Relaxed structures: Sn

Films of Sn with (0001) faces were cut to different thicknesses. Hydrogen caps every broken bond. The in-plane lattice was held at the bulk's, and all atoms relaxed.

The (0001) surface of Sn (P63/mmc), 3.8 Å film, hydrogen-capped, relaxed in r2SCAN (VASP):
4
Lattice="4.6283 0 0 -2.3142 4.0082 0 0 0 17.4468" pbc="T T F"
H 0 2.672 6.582
Sn 0 2.672 8.303
Sn 2.314 1.336 9.144
H 2.314 1.336 10.865

The (0001) surface of Sn (P63/mmc), 3.8 Å film, hydrogen-capped, relaxed in LDA (GPAW):
4
Lattice="4.5538 0 0 -2.2769 3.9437 0 0 0 17.4468" pbc="T T F"
H 0 2.629 6.592
Sn 0 2.629 8.309
Sn 2.277 1.315 9.138
H 2.277 1.315 10.855

The (0001) surface of Sn (P63/mmc), 7.6 Å film, hydrogen-capped, relaxed in r2SCAN (VASP):
6
Lattice="4.6283 0 0 -2.3142 4.0082 0 0 0 21.2332" pbc="T T F"
H 0 2.672 6.567
Sn 0 2.672 8.293
Sn 2.314 1.336 9.199
Sn 2.314 1.336 12.034
Sn 0 2.672 12.94
H 0 2.672 14.666

The (0001) surface of Sn (P63/mmc), 7.6 Å film, hydrogen-capped, relaxed in LDA (GPAW):
6
Lattice="4.5538 0 0 -2.2769 3.9437 0 0 0 21.2332" pbc="T T F"
H 0 2.629 6.615
Sn 0 2.629 8.337
Sn 2.277 1.315 9.224
Sn 2.277 1.315 12.01
Sn 0 2.629 12.897
H 0 2.629 14.618

The (0001) surface of Sn (P63/mmc), 11.4 Å film, hydrogen-capped, relaxed in r2SCAN (VASP):
8
Lattice="4.6283 0 0 -2.3142 4.0082 0 0 0 25.0201" pbc="T T F"
H 0 2.672 6.558
Sn 0 2.672 8.285
Sn 2.314 1.336 9.189
Sn 2.314 1.336 12.031
Sn 0 2.672 12.989
Sn 0 2.672 15.831
Sn 2.314 1.336 16.736
H 2.314 1.336 18.462

The (0001) surface of Sn (P63/mmc), 11.4 Å film, hydrogen-capped, relaxed in LDA (GPAW):
8
Lattice="4.5538 0 0 -2.2769 3.9437 0 0 0 25.0201" pbc="T T F"
H 0 2.629 6.639
Sn 0 2.629 8.361
Sn 2.277 1.315 9.249
Sn 2.277 1.315 12.042
Sn 0 2.629 12.978
Sn 0 2.629 15.771
Sn 2.277 1.315 16.659
H 2.277 1.315 18.382

The (0001) surface of Sn (P63/mmc), 15.1 Å film, hydrogen-capped, relaxed in r2SCAN (VASP):
10
Lattice="4.6283 0 0 -2.3142 4.0082 0 0 0 28.8065" pbc="T T F"
H 0 2.672 6.546
Sn 0 2.672 8.273
Sn 2.314 1.336 9.179
Sn 2.314 1.336 12.022
Sn 0 2.672 12.979
Sn 0 2.672 15.828
Sn 2.314 1.336 16.785
Sn 2.314 1.336 19.628
Sn 0 2.672 20.534
H 0 2.672 22.26

The (0001) surface of Sn (P63/mmc), 15.1 Å film, hydrogen-capped, relaxed in LDA (GPAW):
10
Lattice="4.5538 0 0 -2.2769 3.9437 0 0 0 28.8065" pbc="T T F"
H 0 2.629 6.66
Sn 0 2.629 8.383
Sn 2.277 1.315 9.272
Sn 2.277 1.315 12.066
Sn 0 2.629 13.004
Sn 0 2.629 15.803
Sn 2.277 1.315 16.741
Sn 2.277 1.315 19.535
Sn 0 2.629 20.423
H 0 2.629 22.147
